Hexagonal CsAuO2 from first principles

CsAuO2 was built from CsInO2 (P63/mmc) by replacing In by Au.

PBEsol: plane-wave DFT (VASP), gave the structure
MACE-MPA-0: machine-learned potential, relaxed for itself

Computing times, on virtual CPUs of a shared server
Method | k-points | One run
PBEsol (VASP) | 14×14×3 | 2.9 min on 1 CPU
r2SCAN+D4 (VASP) | 14×14×3 | 9.9 min on 2 CPUs
MACE-MPA-0 | n/a | under 1 s on 1 CPU
One run is the wall time to compute the 8-atom cell from scratch, at fixed geometry with those k-points, plus any analysis of its bands, orbitals and charges, which differs between methods.

A machine-learned potential finds that this structure, once disturbed, distorts and gains at least 213 meV per atom. The density of states is a broadened average over interpolated bands, and can be 20% or more from the value at the Fermi level itself.

data_CsAuO2
_symmetry_space_group_name_H-M 'P63/mmc'
_symmetry_Int_Tables_number 194
_cell_length_a 3.571
_cell_length_b 3.571
_cell_length_c 11.99
_cell_angle_alpha 90
_cell_angle_beta 90
_cell_angle_gamma 120
loop_
_atom_site_label
_atom_site_fract_x
_atom_site_fract_y
_atom_site_fract_z
O1 0.6667 0.3333 0.0693
Au1 0 0 0
Cs1 0.3333 0.6667 0.25

At 0 K, MACE-MPA-0 finds it unstable, with imaginary vibration at the zone centre (down to 159i cm⁻¹).

Property | Method and value
Formation energy (eV/atom) | PBEsol gives −0.465, MACE-MPA-0 gives −0.494
Volume per atom (Å³) | PBEsol gives 16.55, MACE-MPA-0 gives 17.64
Density of states at E_F (states/eV per atom) | PBEsol gives 0.43

It has no band gap in PBEsol, and the states at the Fermi level are mainly O p and Au d. In GPAW, PBEsol gives a formation energy of −0.396 eV/atom.